Relaxed structures: Mo4ReS8Se2

Sheets with different numbers of (001) layers were taken from layered Mo4ReS8Se2, stacked as in the bulk. Indices refer to the conventional cell of the ordered crystal (Cm). Each sheet stands free in vacuum, and its atoms and in-plane lattice relaxed.

Mo4ReS8Se2 (Cm), relaxed in rVV10:
{"group": "Cm", "cell": {"a": 5.621, "b": 16.215, "c": 6.525, "beta": 106.78}, "sites": [["Mo", "4b", 0.4947, 0.1039, 0.0009], ["Mo", "4b", 0.4967, 0.2999, 0.0008], ["Re", "2a", 0.0186, 0, 0.0003], ["S", "4b", 0.0802, 0.2988, 0.7478], ["S", "4b", 0.0813, 0.1008, 0.7485], ["S", "4b", 0.2496, 0.2988, 0.2536], ["S", "4b", 0.2497, 0.1007, 0.253], ["Se", "2a", 0.0829, 0.5, 0.7324], ["Se", "2a", 0.264, 0.5, 0.2681]]}

A sheet of Mo4ReS8Se2 (Cm), 1 layer, relaxed in r2SCAN+D3(BJ):
15
Lattice="5.5726 0 0 -2.7863 8.0502 0 0 0 16.346" pbc="T T F"
Se 1.826 0 6.529
S 1.866 3.24 6.622
S -0.92 4.81 6.622
S 4.652 1.617 6.655
S 1.866 6.433 6.655
Re 5.504 0 8.17
Mo 2.792 1.669 8.17
Mo 0.027 3.241 8.17
Mo 2.813 4.809 8.17
Mo 0.006 6.381 8.17
S 4.652 1.617 9.686
S 1.866 3.24 9.719
S -0.92 4.81 9.719
S 1.866 6.433 9.686
Se 1.826 0 9.812

A sheet of Mo4ReS8Se2 (Cm), 1 layer, relaxed in rVV10:
15
Lattice="5.642 0 0 -2.821 8.1529 0 0 0 16.346" pbc="T T F"
Se 1.845 0 6.505
S 4.711 1.643 6.622
S 1.891 3.282 6.598
S -0.931 4.871 6.598
S 1.89 6.51 6.622
Re 5.551 0 8.17
Mo 2.837 1.697 8.17
Mo 0.027 3.279 8.17
Mo 2.848 4.874 8.17
Mo 0.016 6.456 8.17
S 4.711 1.643 9.719
S 1.891 3.282 9.743
S -0.93 4.871 9.743
S 1.89 6.51 9.719
Se 1.845 0 9.836

A sheet of Mo4ReS8Se2 (Cm), 2 layers, relaxed in r2SCAN+D3(BJ):
30
Lattice="5.5605 0 0 -2.7802 8.0327 0 0 0 22.5915" pbc="T T F"
Se 1.825 0 6.547
S 1.865 3.234 6.64
S -0.915 4.799 6.64
S 4.647 1.614 6.665
S 1.867 6.419 6.665
Re 5.488 0 8.19
Mo 2.797 1.668 8.189
Mo 0.028 3.23 8.192
Mo 2.809 4.803 8.192
Mo 0.017 6.365 8.189
S 4.645 1.615 9.716
S 1.866 3.231 9.744
S -0.914 4.802 9.744
S 1.864 6.418 9.716
Se 1.829 0 9.83
Se 5.511 0 12.755
S -0.003 3.231 12.842
S 2.777 4.802 12.842
S 2.776 1.613 12.872
S -0.004 6.42 12.872
Re 3.622 0 14.399
Mo 0.922 1.665 14.396
Mo 3.719 3.231 14.394
Mo 0.939 4.802 14.394
Mo -1.858 6.368 14.396
S 2.775 1.614 15.919
S -0.005 3.233 15.945
S 2.776 4.8 15.945
S -0.005 6.418 15.919
Se 5.516 0 16.043

A sheet of Mo4ReS8Se2 (Cm), 2 layers, relaxed in rVV10:
30
Lattice="5.625 0 0 -2.8125 8.1147 0 0 0 22.5915" pbc="T T F"
Se 1.832 0 6.502
S 4.696 1.636 6.592
S 1.884 3.267 6.594
S -0.928 4.847 6.594
S 1.884 6.479 6.592
Re 5.508 0 8.165
Mo 2.849 1.69 8.166
Mo 0.019 3.246 8.168
Mo 2.832 4.868 8.168
Mo 0.036 6.424 8.166
S 4.692 1.636 9.745
S 1.886 3.265 9.747
S -0.927 4.85 9.747
S 1.88 6.479 9.745
Se 1.837 0 9.835
Se 5.573 0 12.75
S 2.814 1.635 12.845
S 0.005 3.263 12.839
S 2.818 4.851 12.839
S 0.001 6.48 12.845
Re 3.636 0 14.422
Mo 0.96 1.685 14.42
Mo 3.765 3.251 14.417
Mo 0.952 4.864 14.417
Mo -1.853 6.429 14.42
S 2.814 1.636 15.988
S 0.003 3.266 15.992
S 2.816 4.849 15.992
S 0.001 6.479 15.988
Se 5.577 0 16.091
